BeZn5S4Te2 (R3)

BeZn5S4Te2 was derived from HgZn5S4Te2 (R3; itself made from ZnS by substitution) by replacing Hg by Mg, then replacing Mg by Be.

We optimised the atoms and lattice with plane-wave HSE06 in VASP, keeping the symmetry. We then ran G0W0@r2SCAN (VASP) on the result. For comparison we relaxed it with r2SCAN (VASP).

Computing times, on virtual CPUs of a shared Intel Xeon server
Method | k-points | One run
HSE06 (VASP) | 2×2×2 | not given
r2SCAN (VASP) | 4×4×4 | not given
SCAN (GPAW) | 4×4×4 | 11 min on 4 CPUs
TASK (VASP) | 4×4×4 | not given
r2SCAN0 (VASP) | 2×2×2 | not given
G0W0@r2SCAN (VASP) | 3×3×3 | not given
evGW0@r2SCAN (VASP) | 2×2×2 | not given
One run is the wall time to compute the 12-atom cell from scratch, at fixed geometry with those k-points, plus any analysis of its bands, orbitals and charges, which differs between methods. Semilocal runs correct the energies, forces and stresses of HSE06 (VASP) for a coarse k-mesh, and a single run's time leaves them out.

The G0W0@r2SCAN gap is rough, as its basis and k-mesh aren't fully converged. Spin-orbit coupling is left out of the properties listed below, though the crystal holds Te. The formation energy's elemental references include the S8 molecule. Optical values are for the mean permittivity over polarisations, from direct transitions, broadened by 0.1 eV or more, and lack excitons, local fields and phonons. They have a k-mesh of their own (6×6×6), which can leave them a few per cent off. For G0W0@r2SCAN they come from the transitions of r2SCAN, all moved by the difference between the direct gaps, which can jump by a few tenths of an eV where that gap changes its k-point or its bands. For HSE06 they come from its own bands, often on a coarser mesh. The onset of absorption is not the band gap. In tests on known crystals, it was typically 23% too low in PBEsol and 8% too low in r2SCAN, but 9% too high with the hybrid HSE06. The HSE06 k-mesh is coarse, which can put its gap about 0.1 eV off.

Trigonal, R3 (No. 146, hexagonal axes), with a = 6.815 Å, c = 19.343 Å
S 9b (0.3134, 0.3012, 0.2057), 3a (0, 0, 0.0512)
Zn 9b (0.3592, 0.3185, 0.3269), 3a (0, 0, 0.8347), 3a (0, 0, 0.5157)
Te 3a (0, 0, 0.7003), 3a (0, 0, 0.3817)
Be 3a (0, 0, 0.1686)

Property | Method and value
Band gap (eV) | HSE06 gives 2.21, G0W0@r2SCAN gives 2.48, r2SCAN gives 1.74
Formation energy (eV/atom) | HSE06 gives −0.745, r2SCAN gives −0.761
Volume per atom (Å³) | HSE06 gives 21.61, r2SCAN gives 21.36
Onset of strong absorption (10 per μm), in eV | HSE06 gives 4.08, G0W0@r2SCAN gives 4.20, r2SCAN gives 3.54

In HSE06 the gap is direct; the valence edge is mainly Te p and S p; the conduction edge is mainly Zn s and S s. The self-consistent evGW0@r2SCAN in the program VASP gives a band gap of 2.60 eV. r2SCAN0 typically makes a semiconductor's gap 0.7 eV too wide. The hybrid r2SCAN0 in the program VASP disagrees on the band gap, giving 3.19 eV.